Relaxed structures: VWMoMn

A uniaxial stress strained VWMoMn along [001]. Positive strain is tensile. The atoms and the rest of the lattice relaxed, so that the only stress is the imposed one.

VWMoMn (P42/mmc), -1% uniaxial strain along [001], relaxed in r2SCAN (VASP):
{"group": "P4_2/mmc", "cell": {"a": 4.289, "c": 6.002}, "sites": [["Mn", "2d", 0, 0.5, 0.5], ["Mo", "2c", 0, 0.5, 0], ["V", "2e", 0, 0, 0.25], ["W", "2f", 0.5, 0.5, 0.25]]}

VWMoMn (P42/mmc), -1% uniaxial strain along [001], relaxed in PBEsol (VASP):
{"group": "P4_2/mmc", "cell": {"a": 4.262, "c": 5.963}, "sites": [["Mn", "2d", 0, 0.5, 0.5], ["Mo", "2c", 0, 0.5, 0], ["V", "2e", 0, 0, 0.25], ["W", "2f", 0.5, 0.5, 0.25]]}

VWMoMn (P42/mmc), -0.5% uniaxial strain along [001], relaxed in r2SCAN (VASP):
{"group": "P4_2/mmc", "cell": {"a": 4.284, "c": 6.032}, "sites": [["Mn", "2d", 0, 0.5, 0.5], ["Mo", "2c", 0, 0.5, 0], ["V", "2e", 0, 0, 0.25], ["W", "2f", 0.5, 0.5, 0.25]]}

VWMoMn (P42/mmc), -0.5% uniaxial strain along [001], relaxed in PBEsol (VASP):
{"group": "P4_2/mmc", "cell": {"a": 4.256, "c": 5.993}, "sites": [["Mn", "2d", 0, 0.5, 0.5], ["Mo", "2c", 0, 0.5, 0], ["V", "2e", 0, 0, 0.25], ["W", "2f", 0.5, 0.5, 0.25]]}

VWMoMn (P42/mmc), +0.5% uniaxial strain along [001], relaxed in r2SCAN (VASP):
{"group": "P4_2/mmc", "cell": {"a": 4.274, "c": 6.093}, "sites": [["Mn", "2d", 0, 0.5, 0.5], ["Mo", "2c", 0, 0.5, 0], ["V", "2e", 0, 0, 0.25], ["W", "2f", 0.5, 0.5, 0.25]]}

VWMoMn (P42/mmc), +0.5% uniaxial strain along [001], relaxed in PBEsol (VASP):
{"group": "P4_2/mmc", "cell": {"a": 4.246, "c": 6.053}, "sites": [["Mn", "2d", 0, 0.5, 0.5], ["Mo", "2c", 0, 0.5, 0], ["V", "2e", 0, 0, 0.25], ["W", "2f", 0.5, 0.5, 0.25]]}

VWMoMn (P42/mmc), +1% uniaxial strain along [001], relaxed in r2SCAN (VASP):
{"group": "P4_2/mmc", "cell": {"a": 4.269, "c": 6.123}, "sites": [["Mn", "2d", 0, 0.5, 0.5], ["Mo", "2c", 0, 0.5, 0], ["V", "2e", 0, 0, 0.25], ["W", "2f", 0.5, 0.5, 0.25]]}

VWMoMn (P42/mmc), +1% uniaxial strain along [001], relaxed in PBEsol (VASP):
{"group": "P4_2/mmc", "cell": {"a": 4.241, "c": 6.083}, "sites": [["Mn", "2d", 0, 0.5, 0.5], ["Mo", "2c", 0, 0.5, 0], ["V", "2e", 0, 0, 0.25], ["W", "2f", 0.5, 0.5, 0.25]]}

VWMoMn (P42/mmc), +1% uniaxial strain along [001], other dimensions held, relaxed in r2SCAN (VASP):
{"group": "P4_2/mmc", "cell": {"a": 4.279, "c": 6.123}, "sites": [["Mn", "2d", 0, 0.5, 0.5], ["Mo", "2c", 0, 0.5, 0], ["V", "2e", 0, 0, 0.25], ["W", "2f", 0.5, 0.5, 0.25]]}

VWMoMn (P42/mmc), +1% uniaxial strain along [001], other dimensions held, relaxed in PBEsol (VASP):
{"group": "P4_2/mmc", "cell": {"a": 4.252, "c": 6.083}, "sites": [["Mn", "2d", 0, 0.5, 0.5], ["Mo", "2c", 0, 0.5, 0], ["V", "2e", 0, 0, 0.25], ["W", "2f", 0.5, 0.5, 0.25]]}
